Relaxed structures: ZrPtS3Te

Biaxial strain was applied to ZrPtS3Te in the (0001) plane. Positive strain is tensile. Indices refer to the conventional cell of the ordered crystal (P3m1). The atoms and the rest of the lattice relaxed, so that the only stress is the imposed one.

ZrPtS3Te (P3m1), relaxed in LDA (Quantum ESPRESSO):
{"group": "P3m1", "cell": {"a": 3.667, "c": 10.85}, "sites": [["Pt", "1b", "1/3", "2/3", 0.5198], ["S", "1a", 0, 0, 0.8591], ["S", "1c", "2/3", "1/3", 0.1233], ["S", "1c", "2/3", "1/3", 0.6283], ["Te", "1a", 0, 0, 0.3798], ["Zr", "1b", "1/3", "2/3", 0.9896]]}

ZrPtS3Te (P3m1), relaxed in r2SCAN+rVV10+SOC (our DFT code):
{"group": "P3m1", "cell": {"a": 3.72, "c": 11.502}, "sites": [["Pt", "1b", "1/3", "2/3", 0.5164], ["S", "1a", 0, 0, 0.8676], ["S", "1c", "2/3", "1/3", 0.1155], ["S", "1c", "2/3", "1/3", 0.6221], ["Te", "1a", 0, 0, 0.3884], ["Zr", "1b", "1/3", "2/3", 0.9899]]}

ZrPtS3Te (P3m1), relaxed in HSE06+D3(BJ) (our DFT code):
{"group": "P3m1", "cell": {"a": 3.673, "c": 10.951}, "sites": [["Pt", "1b", "1/3", "2/3", 0.5167], ["S", "1a", 0, 0, 0.8623], ["S", "1c", "2/3", "1/3", 0.1223], ["S", "1c", "2/3", "1/3", 0.626], ["Te", "1a", 0, 0, 0.3826], ["Zr", "1b", "1/3", "2/3", 0.9902]]}

ZrPtS3Te (P3m1), -1% biaxial strain in the (0001) plane, relaxed in r2SCAN+D3(BJ) (our DFT code):
{"group": "P3m1", "cell": {"a": 3.682, "c": 11.548}, "sites": [["Pt", "1b", "1/3", "2/3", 0.5168], ["S", "1a", 0, 0, 0.8667], ["S", "1c", "2/3", "1/3", 0.1159], ["S", "1c", "2/3", "1/3", 0.6235], ["Te", "1a", 0, 0, 0.3874], ["Zr", "1b", "1/3", "2/3", 0.9897]]}

ZrPtS3Te (P3m1), -1% biaxial strain in the (0001) plane, relaxed in rVV10 (our DFT code):
{"group": "P3m1", "cell": {"a": 3.735, "c": 11.516}, "sites": [["Pt", "1b", "1/3", "2/3", 0.5176], ["S", "1a", 0, 0, 0.8652], ["S", "1c", "2/3", "1/3", 0.1173], ["S", "1c", "2/3", "1/3", 0.6268], ["Te", "1a", 0, 0, 0.3837], ["Zr", "1b", "1/3", "2/3", 0.9895]]}

ZrPtS3Te (P3m1), -1% biaxial strain in the (0001) plane, relaxed in LDA (Quantum ESPRESSO):
{"group": "P3m1", "cell": {"a": 3.63, "c": 10.936}, "sites": [["Pt", "1b", "1/3", "2/3", 0.5209], ["S", "1a", 0, 0, 0.8577], ["S", "1c", "2/3", "1/3", 0.1232], ["S", "1c", "2/3", "1/3", 0.6299], ["Te", "1a", 0, 0, 0.3791], ["Zr", "1b", "1/3", "2/3", 0.9892]]}

ZrPtS3Te (P3m1), -1% biaxial strain in the (0001) plane, relaxed in r2SCAN+rVV10+SOC (our DFT code):
{"group": "P3m1", "cell": {"a": 3.683, "c": 11.603}, "sites": [["Pt", "1b", "1/3", "2/3", 0.5168], ["S", "1a", 0, 0, 0.867], ["S", "1c", "2/3", "1/3", 0.1158], ["S", "1c", "2/3", "1/3", 0.623], ["Te", "1a", 0, 0, 0.3876], ["Zr", "1b", "1/3", "2/3", 0.9898]]}

ZrPtS3Te (P3m1), -1% biaxial strain in the (0001) plane, relaxed in HSE06+D3(BJ) (our DFT code):
{"group": "P3m1", "cell": {"a": 3.637, "c": 11.042}, "sites": [["Pt", "1b", "1/3", "2/3", 0.517], ["S", "1a", 0, 0, 0.8616], ["S", "1c", "2/3", "1/3", 0.1226], ["S", "1c", "2/3", "1/3", 0.627], ["Te", "1a", 0, 0, 0.3817], ["Zr", "1b", "1/3", "2/3", 0.9901]]}

ZrPtS3Te (P3m1), -0.5% biaxial strain in the (0001) plane, relaxed in r2SCAN+D3(BJ) (our DFT code):
{"group": "P3m1", "cell": {"a": 3.7, "c": 11.499}, "sites": [["Pt", "1b", "1/3", "2/3", 0.5166], ["S", "1a", 0, 0, 0.867], ["S", "1c", "2/3", "1/3", 0.1158], ["S", "1c", "2/3", "1/3", 0.623], ["Te", "1a", 0, 0, 0.3878], ["Zr", "1b", "1/3", "2/3", 0.9897]]}

ZrPtS3Te (P3m1), -0.5% biaxial strain in the (0001) plane, relaxed in rVV10 (our DFT code):
{"group": "P3m1", "cell": {"a": 3.754, "c": 11.462}, "sites": [["Pt", "1b", "1/3", "2/3", 0.5173], ["S", "1a", 0, 0, 0.8655], ["S", "1c", "2/3", "1/3", 0.1172], ["S", "1c", "2/3", "1/3", 0.6263], ["Te", "1a", 0, 0, 0.384], ["Zr", "1b", "1/3", "2/3", 0.9896]]}

ZrPtS3Te (P3m1), -0.5% biaxial strain in the (0001) plane, relaxed in LDA (Quantum ESPRESSO):
{"group": "P3m1", "cell": {"a": 3.648, "c": 10.892}, "sites": [["Pt", "1b", "1/3", "2/3", 0.5203], ["S", "1a", 0, 0, 0.8584], ["S", "1c", "2/3", "1/3", 0.1233], ["S", "1c", "2/3", "1/3", 0.6291], ["Te", "1a", 0, 0, 0.3795], ["Zr", "1b", "1/3", "2/3", 0.9895]]}

ZrPtS3Te (P3m1), -0.5% biaxial strain in the (0001) plane, relaxed in r2SCAN+rVV10+SOC (our DFT code):
{"group": "P3m1", "cell": {"a": 3.701, "c": 11.552}, "sites": [["Pt", "1b", "1/3", "2/3", 0.5166], ["S", "1a", 0, 0, 0.8673], ["S", "1c", "2/3", "1/3", 0.1156], ["S", "1c", "2/3", "1/3", 0.6226], ["Te", "1a", 0, 0, 0.3881], ["Zr", "1b", "1/3", "2/3", 0.9898]]}

ZrPtS3Te (P3m1), -0.5% biaxial strain in the (0001) plane, relaxed in HSE06+D3(BJ) (our DFT code):
{"group": "P3m1", "cell": {"a": 3.655, "c": 10.996}, "sites": [["Pt", "1b", "1/3", "2/3", 0.5168], ["S", "1a", 0, 0, 0.862], ["S", "1c", "2/3", "1/3", 0.1225], ["S", "1c", "2/3", "1/3", 0.6265], ["Te", "1a", 0, 0, 0.3821], ["Zr", "1b", "1/3", "2/3", 0.9902]]}

ZrPtS3Te (P3m1), +0.5% biaxial strain in the (0001) plane, relaxed in r2SCAN+D3(BJ) (our DFT code):
{"group": "P3m1", "cell": {"a": 3.737, "c": 11.4}, "sites": [["Pt", "1b", "1/3", "2/3", 0.5162], ["S", "1a", 0, 0, 0.8678], ["S", "1c", "2/3", "1/3", 0.1156], ["S", "1c", "2/3", "1/3", 0.6221], ["Te", "1a", 0, 0, 0.3885], ["Zr", "1b", "1/3", "2/3", 0.9898]]}

ZrPtS3Te (P3m1), +0.5% biaxial strain in the (0001) plane, relaxed in rVV10 (our DFT code):
{"group": "P3m1", "cell": {"a": 3.791, "c": 11.354}, "sites": [["Pt", "1b", "1/3", "2/3", 0.5167], ["S", "1a", 0, 0, 0.8663], ["S", "1c", "2/3", "1/3", 0.1172], ["S", "1c", "2/3", "1/3", 0.6255], ["Te", "1a", 0, 0, 0.3846], ["Zr", "1b", "1/3", "2/3", 0.9897]]}

ZrPtS3Te (P3m1), +0.5% biaxial strain in the (0001) plane, relaxed in LDA (Quantum ESPRESSO):
{"group": "P3m1", "cell": {"a": 3.685, "c": 10.803}, "sites": [["Pt", "1b", "1/3", "2/3", 0.5193], ["S", "1a", 0, 0, 0.8598], ["S", "1c", "2/3", "1/3", 0.1234], ["S", "1c", "2/3", "1/3", 0.6275], ["Te", "1a", 0, 0, 0.3802], ["Zr", "1b", "1/3", "2/3", 0.9899]]}

ZrPtS3Te (P3m1), +0.5% biaxial strain in the (0001) plane, relaxed in r2SCAN+rVV10+SOC (our DFT code):
{"group": "P3m1", "cell": {"a": 3.739, "c": 11.451}, "sites": [["Pt", "1b", "1/3", "2/3", 0.5163], ["S", "1a", 0, 0, 0.868], ["S", "1c", "2/3", "1/3", 0.1154], ["S", "1c", "2/3", "1/3", 0.6217], ["Te", "1a", 0, 0, 0.3888], ["Zr", "1b", "1/3", "2/3", 0.9899]]}

ZrPtS3Te (P3m1), +0.5% biaxial strain in the (0001) plane, relaxed in HSE06+D3(BJ) (our DFT code):
{"group": "P3m1", "cell": {"a": 3.692, "c": 10.901}, "sites": [["Pt", "1b", "1/3", "2/3", 0.5164], ["S", "1a", 0, 0, 0.8627], ["S", "1c", "2/3", "1/3", 0.1222], ["S", "1c", "2/3", "1/3", 0.6254], ["Te", "1a", 0, 0, 0.383], ["Zr", "1b", "1/3", "2/3", 0.9902]]}

ZrPtS3Te (P3m1), +1% biaxial strain in the (0001) plane, relaxed in r2SCAN+D3(BJ) (our DFT code):
{"group": "P3m1", "cell": {"a": 3.756, "c": 11.349}, "sites": [["Pt", "1b", "1/3", "2/3", 0.516], ["S", "1a", 0, 0, 0.8681], ["S", "1c", "2/3", "1/3", 0.1154], ["S", "1c", "2/3", "1/3", 0.6217], ["Te", "1a", 0, 0, 0.3889], ["Zr", "1b", "1/3", "2/3", 0.9898]]}

ZrPtS3Te (P3m1), +1% biaxial strain in the (0001) plane, relaxed in rVV10 (our DFT code):
{"group": "P3m1", "cell": {"a": 3.81, "c": 11.3}, "sites": [["Pt", "1b", "1/3", "2/3", 0.5165], ["S", "1a", 0, 0, 0.8667], ["S", "1c", "2/3", "1/3", 0.1171], ["S", "1c", "2/3", "1/3", 0.625], ["Te", "1a", 0, 0, 0.3849], ["Zr", "1b", "1/3", "2/3", 0.9897]]}

ZrPtS3Te (P3m1), +1% biaxial strain in the (0001) plane, relaxed in LDA (Quantum ESPRESSO):
{"group": "P3m1", "cell": {"a": 3.703, "c": 10.759}, "sites": [["Pt", "1b", "1/3", "2/3", 0.5188], ["S", "1a", 0, 0, 0.8605], ["S", "1c", "2/3", "1/3", 0.1234], ["S", "1c", "2/3", "1/3", 0.6268], ["Te", "1a", 0, 0, 0.3805], ["Zr", "1b", "1/3", "2/3", 0.9901]]}

ZrPtS3Te (P3m1), +1% biaxial strain in the (0001) plane, relaxed in r2SCAN+rVV10+SOC (our DFT code):
{"group": "P3m1", "cell": {"a": 3.757, "c": 11.399}, "sites": [["Pt", "1b", "1/3", "2/3", 0.5161], ["S", "1a", 0, 0, 0.8683], ["S", "1c", "2/3", "1/3", 0.1152], ["S", "1c", "2/3", "1/3", 0.6213], ["Te", "1a", 0, 0, 0.3892], ["Zr", "1b", "1/3", "2/3", 0.9899]]}

ZrPtS3Te (P3m1), +1% biaxial strain in the (0001) plane, relaxed in HSE06+D3(BJ) (our DFT code):
{"group": "P3m1", "cell": {"a": 3.71, "c": 10.853}, "sites": [["Pt", "1b", "1/3", "2/3", 0.5162], ["S", "1a", 0, 0, 0.8631], ["S", "1c", "2/3", "1/3", 0.1221], ["S", "1c", "2/3", "1/3", 0.625], ["Te", "1a", 0, 0, 0.3834], ["Zr", "1b", "1/3", "2/3", 0.9902]]}

ZrPtS3Te (P3m1), +1% biaxial strain in the (0001) plane, other dimensions held, relaxed in r2SCAN+D3(BJ) (our DFT code):
{"group": "P3m1", "cell": {"a": 3.756, "c": 11.452}, "sites": [["Pt", "1b", "1/3", "2/3", 0.516], ["S", "1a", 0, 0, 0.869], ["S", "1c", "2/3", "1/3", 0.1143], ["S", "1c", "2/3", "1/3", 0.6209], ["Te", "1a", 0, 0, 0.3899], ["Zr", "1b", "1/3", "2/3", 0.9898]]}

ZrPtS3Te (P3m1), +1% biaxial strain in the (0001) plane, other dimensions held, relaxed in rVV10 (our DFT code):
{"group": "P3m1", "cell": {"a": 3.81, "c": 11.408}, "sites": [["Pt", "1b", "1/3", "2/3", 0.5165], ["S", "1a", 0, 0, 0.8676], ["S", "1c", "2/3", "1/3", 0.1159], ["S", "1c", "2/3", "1/3", 0.6243], ["Te", "1a", 0, 0, 0.386], ["Zr", "1b", "1/3", "2/3", 0.9897]]}

ZrPtS3Te (P3m1), +1% biaxial strain in the (0001) plane, other dimensions held, relaxed in LDA (Quantum ESPRESSO):
{"group": "P3m1", "cell": {"a": 3.703, "c": 10.848}, "sites": [["Pt", "1b", "1/3", "2/3", 0.5188], ["S", "1a", 0, 0, 0.8614], ["S", "1c", "2/3", "1/3", 0.1223], ["S", "1c", "2/3", "1/3", 0.626], ["Te", "1a", 0, 0, 0.3814], ["Zr", "1b", "1/3", "2/3", 0.99]]}

ZrPtS3Te (P3m1), +1% biaxial strain in the (0001) plane, other dimensions held, relaxed in r2SCAN+rVV10+SOC (our DFT code):
{"group": "P3m1", "cell": {"a": 3.757, "c": 11.5}, "sites": [["Pt", "1b", "1/3", "2/3", 0.5161], ["S", "1a", 0, 0, 0.8692], ["S", "1c", "2/3", "1/3", 0.1142], ["S", "1c", "2/3", "1/3", 0.6205], ["Te", "1a", 0, 0, 0.3901], ["Zr", "1b", "1/3", "2/3", 0.9899]]}

ZrPtS3Te (P3m1), +1% biaxial strain in the (0001) plane, other dimensions held, relaxed in HSE06+D3(BJ) (our DFT code):
{"group": "P3m1", "cell": {"a": 3.71, "c": 10.949}, "sites": [["Pt", "1b", "1/3", "2/3", 0.5161], ["S", "1a", 0, 0, 0.8641], ["S", "1c", "2/3", "1/3", 0.1211], ["S", "1c", "2/3", "1/3", 0.6241], ["Te", "1a", 0, 0, 0.3842], ["Zr", "1b", "1/3", "2/3", 0.9904]]}
